Tetragonal Sc3InAl3N7 from first principles

The starting structure is that of ScN (Fm-3m), with 1/7 of the Sc replaced by In and 3/7 of the Sc replaced by Al in one ordered arrangement.

PBEsol: plane-wave DFT (VASP), gave the structure
PET-OMat-S+D3(BJ): machine-learned potential, relaxed for itself
SCAN: meta-GGA DFT (VASP), at the PBEsol geometry

Computing times, on virtual CPUs of a shared server
Method | k-points | Work | Runs | Total CPU time
PBEsol (VASP) | 9×9×9 | 4 cells of 14 atoms, relaxed, some with phonons and elastic constants | 94 | 16 h
SCAN (VASP) | 9×9×9 | 2 cells of 14 atoms, fixed geometry | 2 | 2.2 h
PET-OMat-S+D3(BJ) | n/a | 4 cells of 14 atoms, relaxed, some with phonons | 74 | 0.4 min
This crystal was computed as one of a series. A total includes any relaxation, mostly from another method's geometry, and further runs for band edges, spin states, other properties or references, whose cells and meshes can differ.

data_Sc3InAl3N7
_symmetry_space_group_name_H-M 'I4mm'
_symmetry_Int_Tables_number 107
_cell_length_a 3.103
_cell_length_b 3.103
_cell_length_c 30.045
_cell_angle_alpha 90
_cell_angle_beta 90
_cell_angle_gamma 90
loop_
_atom_site_label
_atom_site_fract_x
_atom_site_fract_y
_atom_site_fract_z
N1 0 0 0.0715
N2 0 0 0.6408
N3 0 0 0.2109
N4 0 0 0.7941
N5 0 0 0.3625
N6 0 0 0.9247
N7 0 0 0.4943
Al1 0 0 0.1406
Al2 0 0 0.861
Al3 0 0 0.4268
Sc1 0 0 0.9954
Sc2 0 0 0.5707
Sc3 0 0 0.2923
In1 0 0 0.7145

Sc has 6 N at 2.11 to 2.44 Å; Al has 6 N at 1.91 to 2.20 Å; In has 6 N at 2.20 to 2.39 Å.

At 0 K, PBEsol finds no imaginary vibration at the zone centre, though PET-OMat-S+D3(BJ) finds it unstable, with imaginary vibration at the zone centre (down to 59i cm⁻¹).

Property | Method and value
Band gap (eV) | PBEsol gives 0.18, SCAN gives 0.63
Formation energy (eV/atom) | PBEsol gives −1.347, PET-OMat-S+D3(BJ) gives −1.375
Volume per atom (Å³) | PBEsol gives 10.33, PET-OMat-S+D3(BJ) gives 10.34
Bulk modulus (GPa) | PBEsol gives 212
Shear modulus (GPa) | PBEsol gives 152
Debye temperature from elasticity (K) | PBEsol gives 841